Relaxed structures: Ar

The crystal structure of Ar was changed from fcc to hcp or bcc. The composition was held, and the atoms and the lattice relaxed within each structure's symmetry.

Ar (Fm-3m), relaxed in PBEsol+D3(BJ) (GPAW):
{"group": "Fm-3m", "cell": {"a": 5.381}, "sites": [["Ar", "4a", 0, 0, 0]]}

Ar (P63/mmc), relaxed in PBEsol+D3(BJ) (GPAW):
{"group": "P6_3/mmc", "cell": {"a": 3.805, "c": 6.213}, "sites": [["Ar", "2c", "1/3", "2/3", 0.25]]}

Ar (Im-3m), unstable to distortion according to a learned potential, relaxed in HSE06+D3 (VASP) (doubtful: two programs disagree under rVV10):
{"group": "Im-3m", "cell": {"a": 4.408}, "sites": [["Ar", "2a", 0, 0, 0]]}

Ar (Im-3m), unstable to distortion according to a learned potential, relaxed in rVV10 (our DFT code) (doubtful: two programs disagree under rVV10):
{"group": "Im-3m", "cell": {"a": 4.134}, "sites": [["Ar", "2a", 0, 0, 0]]}

Ar (Im-3m), unstable to distortion according to a learned potential, relaxed in PBEsol+D3(BJ) (GPAW):
{"group": "Im-3m", "cell": {"a": 4.304}, "sites": [["Ar", "2a", 0, 0, 0]]}
